Relaxed structures: In5Ga2P5As2

In In5Ga2P5As2, one Ga atom in 6 (next to 4 P) was replaced by Zn, Ge or Sn. All runs used one cell of 42 atoms, in which the atoms and the lattice relaxed.

In5Ga2P5As2 (Cm), relaxed in r2SCAN:
{"group": "Cm", "cell": {"a": 7.147, "b": 4.126, "c": 23.763, "beta": 95.75}, "sites": [["As", "2a", 0.1814, 0, 0.5443], ["As", "2a", 0.2483, 0.5, 0.2452], ["Ga", "2a", 0.3591, 0.5, 0.5772], ["Ga", "2a", 0.4991, 0.5, 0.9972], ["In", "2a", 0.0714, 0.5, 0.7141], ["In", "2a", 0.1442, 0, 0.4325], ["In", "2a", 0.2114, 0.5, 0.1341], ["In", "2a", 0.2865, 0, 0.8594], ["In", "2a", 0.4291, 0, 0.2874], ["P", "2a", 0.0324, 0, 0.097], ["P", "2a", 0.1073, 0.5, 0.8219], ["P", "2a", 0.3226, 0, 0.9678], ["P", "2a", 0.3923, 0.5, 0.6769], ["P", "2a", 0.465, 0, 0.3951]]}

In5Ga2P5As2 (Cm), relaxed in PBEsol:
{"group": "Cm", "cell": {"a": 7.12, "b": 4.11, "c": 23.657, "beta": 95.75}, "sites": [["As", "2a", 0.1814, 0, 0.5443], ["As", "2a", 0.2483, 0.5, 0.2451], ["Ga", "2a", 0.3591, 0.5, 0.5772], ["Ga", "2a", 0.499, 0.5, 0.9969], ["In", "2a", 0.0714, 0.5, 0.7143], ["In", "2a", 0.1442, 0, 0.4325], ["In", "2a", 0.2114, 0.5, 0.1339], ["In", "2a", 0.2866, 0, 0.8595], ["In", "2a", 0.4291, 0, 0.2875], ["P", "2a", 0.0323, 0, 0.0969], ["P", "2a", 0.1074, 0.5, 0.822], ["P", "2a", 0.3226, 0, 0.9678], ["P", "2a", 0.3923, 0.5, 0.6771], ["P", "2a", 0.465, 0, 0.3951]]}

In5Ga2P5As2 (Cm), relaxed in r2SCAN+D3(BJ):
{"group": "Cm", "cell": {"a": 7.113, "b": 4.106, "c": 23.66, "beta": 95.75}, "sites": [["As", "2a", 0.1814, 0, 0.5443], ["As", "2a", 0.2483, 0.5, 0.2451], ["Ga", "2a", 0.3591, 0.5, 0.5771], ["Ga", "2a", 0.4991, 0.5, 0.9971], ["In", "2a", 0.0714, 0.5, 0.7141], ["In", "2a", 0.1442, 0, 0.4326], ["In", "2a", 0.2114, 0.5, 0.1341], ["In", "2a", 0.2865, 0, 0.8595], ["In", "2a", 0.4291, 0, 0.2874], ["P", "2a", 0.0323, 0, 0.0969], ["P", "2a", 0.1073, 0.5, 0.8219], ["P", "2a", 0.3226, 0, 0.9678], ["P", "2a", 0.3922, 0.5, 0.6769], ["P", "2a", 0.465, 0, 0.3951]]}

Zn substituting for Ga (next to 4 P) in In5Ga2P5As2 (Cm), 1 in 6, relaxed in r2SCAN:
42
Lattice="-6.1799 3.5657 0.002 6.1819 3.5691 -0.0041 -2.049 -1.183 -23.6664" pbc="T T T"
Zn 4.132 2.386 -23.554
Ga -4.108 2.383 -23.542
Ga 0.012 2.385 -23.544
P 0.028 0.016 -22.917
P -2.049 3.554 -22.916
P 2.056 3.584 -22.918
In 0.019 0.011 -20.384
In -2.05 3.56 -20.383
In 2.06 3.579 -20.385
P -2.051 1.184 -19.457
P 2.078 1.199 -19.46
P 0.002 4.767 -19.459
In -2.053 1.19 -16.923
In 2.07 1.195 -16.925
In 0.006 4.762 -16.925
P -4.113 2.381 -16.028
P 0.007 2.382 -16.03
P 4.128 2.383 -16.025
Ga -4.114 2.38 -13.676
Ga 0.007 2.382 -13.678
Ga 4.127 2.383 -13.675
As 0.007 0.004 -12.893
As -2.053 3.57 -12.89
As 2.067 3.572 -12.893
In 0.006 0.004 -10.254
In -2.054 3.57 -10.251
In 2.067 3.572 -10.253
P -2.053 1.191 -9.358
P 2.066 1.193 -9.36
P 0.007 4.761 -9.361
In -2.051 1.189 -6.812
In 2.062 1.19 -6.814
In 0.006 4.764 -6.815
As -4.111 2.377 -5.785
As 0.005 2.386 -5.787
As 4.121 2.379 -5.788
In -4.134 2.388 -3.123
In 0.003 2.361 -3.125
In 4.139 2.39 -3.126
P 0.003 0.001 -2.266
P -2.057 3.568 -2.272
P 2.063 3.569 -2.274

Zn substituting for Ga (next to 4 P) in In5Ga2P5As2 (Cm), 1 in 6, relaxed in PBEsol:
42
Lattice="-6.1526 3.5489 0.0022 6.1555 3.5539 -0.0045 -2.039 -1.1772 -23.5657" pbc="T T T"
Ga -4.089 2.373 -23.432
Ga 0.013 2.375 -23.434
Zn 4.116 2.376 -23.441
P 0.019 0.011 -22.825
P -2.038 3.549 -22.824
P 2.058 3.563 -22.826
In 0.021 0.012 -20.301
In -2.039 3.545 -20.301
In 2.053 3.564 -20.303
P -2.041 1.179 -19.381
P 2.07 1.195 -19.383
P 0.004 4.746 -19.383
In -2.042 1.185 -16.858
In 2.062 1.191 -16.861
In 0.008 4.742 -16.861
P -4.094 2.37 -15.967
P 0.009 2.372 -15.969
P 4.111 2.374 -15.964
Ga -4.094 2.37 -13.619
Ga 0.008 2.372 -13.622
Ga 4.11 2.373 -13.618
As 0.008 0.004 -12.839
As -2.043 3.554 -12.836
As 2.059 3.557 -12.839
In 0.007 0.004 -10.21
In -2.044 3.554 -10.207
In 2.059 3.556 -10.209
P -2.044 1.185 -9.319
P 2.057 1.188 -9.321
P 0.007 4.74 -9.321
In -2.042 1.183 -6.785
In 2.053 1.185 -6.787
In 0.007 4.743 -6.788
As -4.093 2.365 -5.753
As 0.005 2.375 -5.755
As 4.103 2.369 -5.756
In 0.003 2.349 -3.106
In -4.117 2.377 -3.103
In 4.123 2.38 -3.106
P -2.048 3.551 -2.257
P 2.054 3.553 -2.259
P 0.002 0.001 -2.239

Zn substituting for Ga (next to 4 P) in In5Ga2P5As2 (Cm), 1 in 6, relaxed in r2SCAN+D3(BJ):
42
Lattice="-6.1497 3.5487 0.0019 6.1513 3.5515 -0.0039 -2.0394 -1.1774 -23.5629" pbc="T T T"
Ga -4.089 2.372 -23.437
Ga 0.011 2.373 -23.439
Zn 4.111 2.374 -23.445
P 0.026 0.015 -22.82
P -2.039 3.539 -22.819
P 2.047 3.565 -22.821
In 0.018 0.011 -20.298
In -2.041 3.543 -20.297
In 2.049 3.561 -20.299
P -2.041 1.178 -19.373
P 2.067 1.193 -19.375
P 0.001 4.743 -19.375
In -2.043 1.184 -16.85
In 2.059 1.189 -16.852
In 0.005 4.739 -16.852
P -4.093 2.369 -15.957
P 0.007 2.371 -15.959
P 4.107 2.371 -15.954
Ga -4.094 2.369 -13.615
Ga 0.006 2.37 -13.616
Ga 4.106 2.371 -13.613
As 0.006 0.004 -12.837
As -2.044 3.552 -12.835
As 2.056 3.554 -12.837
In 0.006 0.003 -10.211
In -2.044 3.552 -10.208
In 2.056 3.554 -10.209
P -2.043 1.185 -9.317
P 2.055 1.187 -9.319
P 0.006 4.738 -9.319
In -2.041 1.183 -6.783
In 2.051 1.184 -6.785
In 0.005 4.741 -6.785
As -4.091 2.365 -5.756
As 0.005 2.375 -5.758
As 4.1 2.367 -5.759
In 0.003 2.349 -3.111
In -4.114 2.376 -3.109
In 4.119 2.378 -3.111
P 0.003 0.002 -2.251
P -2.047 3.551 -2.261
P 2.053 3.552 -2.263

Ge substituting for Ga (next to 4 P) in In5Ga2P5As2 (Cm), 1 in 6, relaxed in r2SCAN:
42
Lattice="-6.2172 3.5898 0.0001 6.2169 3.5893 -0.0003 -2.0715 -1.196 -23.5871" pbc="T T T"
Ga -4.144 2.393 -23.543
Ga 0 2.394 -23.543
Ge 4.145 2.393 -23.463
P 0.057 0.033 -22.837
P -2.072 3.524 -22.836
P 2.016 3.623 -22.836
In 0.005 0.003 -20.26
In -2.072 3.585 -20.26
In 2.069 3.592 -20.26
P -2.072 1.193 -19.396
P 2.077 1.199 -19.396
P -0.003 4.788 -19.396
In -2.072 1.195 -16.833
In 2.074 1.197 -16.833
In -0.001 4.787 -16.833
P -4.145 2.393 -15.971
P 0 2.393 -15.972
P 4.145 2.393 -15.968
Ga -4.145 2.394 -13.603
Ga 0.001 2.393 -13.603
Ga 4.146 2.394 -13.6
As 0.001 0.001 -12.844
As -2.072 3.589 -12.848
As 2.072 3.59 -12.848
In 0 0 -10.202
In -2.073 3.589 -10.207
In 2.072 3.59 -10.207
P -2.074 1.197 -9.322
P 2.074 1.198 -9.322
P 0 4.784 -9.323
In -2.076 1.199 -6.78
In 2.077 1.199 -6.78
In 0 4.781 -6.78
As -4.151 2.397 -5.784
As 0 2.385 -5.785
As 4.151 2.397 -5.784
In -4.141 2.392 -3.162
In 0 2.397 -3.162
In 4.142 2.391 -3.162
P 0.001 0 -2.252
P -2.072 3.59 -2.304
P 2.072 3.59 -2.304

Ge substituting for Ga (next to 4 P) in In5Ga2P5As2 (Cm), 1 in 6, relaxed in PBEsol:
42
Lattice="-6.1911 3.5749 0.0001 6.1907 3.5742 -0.0003 -2.0627 -1.1909 -23.4957" pbc="T T T"
Ga -4.128 2.383 -23.445
Ga 0 2.383 -23.445
Ge 4.128 2.383 -23.362
P 0.052 0.03 -22.748
P -2.063 3.514 -22.748
P 2.012 3.606 -22.748
In 0.004 0.002 -20.185
In -2.063 3.572 -20.185
In 2.062 3.577 -20.186
P -2.063 1.189 -19.324
P 2.068 1.194 -19.324
P -0.002 4.768 -19.324
In -2.064 1.19 -16.774
In 2.065 1.192 -16.774
In -0.001 4.767 -16.774
P -4.127 2.383 -15.914
P 0 2.383 -15.914
P 4.127 2.383 -15.91
Ga -4.127 2.384 -13.551
Ga 0.001 2.383 -13.551
Ga 4.129 2.384 -13.548
As 0.002 0.001 -12.793
As -2.063 3.574 -12.797
As 2.064 3.575 -12.797
In 0.001 0 -10.159
In -2.064 3.574 -10.166
In 2.063 3.575 -10.166
P -2.065 1.193 -9.287
P 2.066 1.193 -9.286
P 0 4.764 -9.287
In -2.068 1.194 -6.755
In 2.068 1.194 -6.755
In 0 4.761 -6.755
As -4.134 2.387 -5.76
As 0 2.375 -5.76
As 4.135 2.387 -5.759
In -4.125 2.382 -3.146
In 0 2.386 -3.146
In 4.126 2.382 -3.145
P -2.064 3.575 -2.294
P 2.064 3.575 -2.294
P 0.001 0.001 -2.242

Ge substituting for Ga (next to 4 P) in In5Ga2P5As2 (Cm), 1 in 6, relaxed in r2SCAN+D3(BJ):
42
Lattice="-6.1877 3.5727 0.0001 6.1875 3.5723 -0.0002 -2.0618 -1.1904 -23.476" pbc="T T T"
Ga -4.125 2.382 -23.429
Ga 0 2.382 -23.429
Ge 4.126 2.382 -23.344
P 0.056 0.032 -22.731
P -2.062 3.508 -22.731
P 2.007 3.605 -22.731
In 0.004 0.003 -20.168
In -2.062 3.569 -20.168
In 2.059 3.575 -20.168
P -2.062 1.188 -19.306
P 2.067 1.193 -19.306
P -0.003 4.766 -19.306
In -2.063 1.19 -16.755
In 2.064 1.192 -16.755
In -0.001 4.764 -16.755
P -4.125 2.382 -15.896
P 0 2.382 -15.896
P 4.125 2.382 -15.892
Ga -4.125 2.382 -13.537
Ga 0 2.381 -13.537
Ga 4.126 2.382 -13.534
As 0.001 0.001 -12.785
As -2.062 3.572 -12.789
As 2.062 3.573 -12.789
In 0 0 -10.156
In -2.063 3.572 -10.162
In 2.062 3.573 -10.162
P -2.064 1.192 -9.28
P 2.065 1.192 -9.279
P 0 4.761 -9.28
In -2.067 1.194 -6.749
In 2.067 1.194 -6.749
In 0 4.758 -6.749
As -4.132 2.386 -5.755
As 0 2.373 -5.755
As 4.132 2.386 -5.754
In -4.123 2.381 -3.145
In 0 2.384 -3.145
In 4.124 2.381 -3.144
P -2.062 3.573 -2.292
P 2.063 3.573 -2.292
P 0.001 0 -2.235

Sn substituting for Ga (next to 4 P) in In5Ga2P5As2 (Cm), 1 in 6, relaxed in r2SCAN:
42
Lattice="-6.2405 3.6033 0.0001 6.2402 3.6028 -0.0002 -2.0796 -1.2006 -23.6338" pbc="T T T"
Ga -4.161 2.402 -23.591
Ga 0 2.402 -23.591
Sn 4.16 2.402 -23.455
P 0.172 0.099 -22.84
P -2.08 3.404 -22.84
P 1.908 3.703 -22.84
In 0.026 0.015 -20.265
In -2.08 3.574 -20.265
In 2.055 3.618 -20.265
P -2.08 1.179 -19.411
P 2.1 1.213 -19.411
P -0.019 4.816 -19.411
In -2.08 1.194 -16.846
In 2.086 1.205 -16.846
In -0.006 4.808 -16.846
P -4.16 2.402 -15.999
P 0 2.402 -15.999
P 4.16 2.402 -15.98
Ga -4.16 2.402 -13.626
Ga 0 2.402 -13.626
Ga 4.161 2.402 -13.613
As 0.002 0.001 -12.874
As -2.08 3.601 -12.873
As 2.079 3.604 -12.873
In 0.001 0.001 -10.232
In -2.08 3.602 -10.231
In 2.079 3.604 -10.231
P -2.08 1.2 -9.357
P 2.081 1.201 -9.357
P -0.001 4.805 -9.357
In -2.08 1.201 -6.812
In 2.08 1.201 -6.812
In 0 4.805 -6.813
As -4.159 2.402 -5.828
As 0 2.403 -5.828
As 4.16 2.402 -5.827
In -4.142 2.392 -3.204
In 0 2.424 -3.204
In 4.142 2.391 -3.203
P 0.001 0 -2.376
P -2.08 3.603 -2.316
P 2.08 3.603 -2.316

Sn substituting for Ga (next to 4 P) in In5Ga2P5As2 (Cm), 1 in 6, relaxed in PBEsol:
42
Lattice="-6.2164 3.5902 0.0001 6.2155 3.5885 -0.0002 -2.0712 -1.1958 -23.5323" pbc="T T T"
Ga -4.146 2.393 -23.486
Ga -0.001 2.392 -23.486
Sn 4.143 2.392 -23.373
P 0.152 0.088 -22.734
P -2.072 3.412 -22.734
P 1.918 3.679 -22.734
In 0.021 0.012 -20.167
In -2.071 3.566 -20.168
In 2.051 3.602 -20.168
P -2.071 1.178 -19.323
P 2.089 1.206 -19.323
P -0.016 4.796 -19.323
In -2.072 1.19 -16.767
In 2.077 1.199 -16.767
In -0.006 4.789 -16.767
P -4.144 2.393 -15.931
P 0 2.393 -15.931
P 4.143 2.392 -15.914
Ga -4.144 2.394 -13.562
Ga 0 2.393 -13.563
Ga 4.144 2.393 -13.55
As 0.003 0.001 -12.824
As -2.072 3.588 -12.822
As 2.07 3.59 -12.822
In 0.002 0.001 -10.191
In -2.072 3.588 -10.189
In 2.071 3.59 -10.189
P -2.071 1.196 -9.322
P 2.073 1.197 -9.322
P -0.001 4.787 -9.323
In -2.071 1.196 -6.791
In 2.072 1.196 -6.791
In -0.001 4.787 -6.791
As -4.143 2.393 -5.805
As 0 2.394 -5.805
As 4.143 2.392 -5.804
In -4.122 2.381 -3.192
In 0 2.419 -3.192
In 4.123 2.38 -3.191
P 0.001 0.001 -2.382
P -2.072 3.59 -2.305
P 2.072 3.589 -2.305

Sn substituting for Ga (next to 4 P) in In5Ga2P5As2 (Cm), 1 in 6, relaxed in r2SCAN+D3(BJ):
42
Lattice="-6.211 3.586 0.0001 6.2109 3.5859 -0.0002 -2.0698 -1.195 -23.5169" pbc="T T T"
Ga -4.141 2.391 -23.473
Ga 0 2.391 -23.473
Sn 4.141 2.391 -23.326
P 0.173 0.1 -22.729
P -2.07 3.385 -22.729
P 1.897 3.687 -22.729
In 0.026 0.015 -20.168
In -2.07 3.557 -20.168
In 2.045 3.601 -20.168
P -2.07 1.173 -19.317
P 2.091 1.207 -19.317
P -0.019 4.793 -19.317
In -2.07 1.188 -16.764
In 2.077 1.199 -16.764
In -0.006 4.785 -16.764
P -4.14 2.391 -15.92
P 0 2.391 -15.921
P 4.141 2.391 -15.901
Ga -4.14 2.391 -13.557
Ga 0 2.391 -13.558
Ga 4.141 2.391 -13.543
As 0.002 0.001 -12.812
As -2.07 3.584 -12.812
As 2.069 3.587 -12.812
In 0.002 0.001 -10.183
In -2.07 3.585 -10.183
In 2.069 3.587 -10.183
P -2.07 1.194 -9.312
P 2.071 1.196 -9.312
P -0.001 4.782 -9.312
In -2.07 1.195 -6.779
In 2.071 1.196 -6.779
In 0 4.782 -6.779
As -4.14 2.391 -5.797
As 0 2.391 -5.797
As 4.141 2.391 -5.795
In -4.124 2.381 -3.185
In 0 2.41 -3.185
In 4.124 2.381 -3.184
P 0.001 0 -2.355
P -2.07 3.586 -2.304
P 2.07 3.586 -2.304
